Trigonal Sc5AlN6 from first principles

This crystal was derived from Ga5AlN6 (R3; itself made from GaN by substitution) by replacing Ga by Sc.

How was it computed?
PBE: plane-wave DFT (Quantum ESPRESSO), gave the structure
HSEsol: hybrid DFT (VASP), at the PBE geometry
mBJ: DFT with a model potential (VASP), at the PBE geometry

Computing times, on virtual CPUs of a shared server
Method | k-points | One run
PBE (Quantum ESPRESSO) | 6×6×6 | 95 s on 6 CPUs
mBJ (VASP) | 6×6×6 | not given
HSEsol (VASP) | 3×3×3 | not given
One run is the wall time to compute the 12-atom cell from scratch, at fixed geometry with those k-points, plus any analysis of its bands, orbitals and charges, which differs between methods.

The cell's proportions changed by 31% as it relaxed. In PBE, the conduction edge lies off the points of symmetry and was only roughly located, which at times puts the electron mass 10% or more off.

What does the calculation predict?
Band gap (eV): PBE gives 0.81, HSEsol gives 1.79, mBJ gives 1.80
Formation energy (eV/atom): PBE gives −1.688
Volume per atom (Å³): PBE gives 12.98
Harmonic-mean electron mass (m_e): PBE gives 0.489, mBJ gives 0.641
Harmonic-mean hole mass (m_e): PBE gives 0.41, mBJ gives 0.47

In PBE the gap is indirect; the valence edge is mainly N p; the conduction edge is mainly Sc d.

What is known of its stability?
PBEsol in the program VASP and the machine-learned potential MACE-MPA-0 relax the crystal into a higher symmetry, or very nearly so.

Where are the atoms?
data_Sc5AlN6
_symmetry_space_group_name_H-M 'R3'
_symmetry_Int_Tables_number 146
_cell_length_a 6.313
_cell_length_b 6.313
_cell_length_c 13.545
_cell_angle_alpha 90
_cell_angle_beta 90
_cell_angle_gamma 120
loop_
_atom_site_label
_atom_site_fract_x
_atom_site_fract_y
_atom_site_fract_z
N1 0.3576 0.0225 0.0217
N2 0 0 0.8643
N3 0 0 0.1888
N4 0 0 0.5207
Al1 0 0 0.6769
Sc1 0.341 0.0045 0.1863
Sc2 0 0 0.0219
Sc3 0 0 0.353

Sc has 5 N at 2.07 to 2.29 Å; Al has 4 N at 1.96 to 2.12 Å.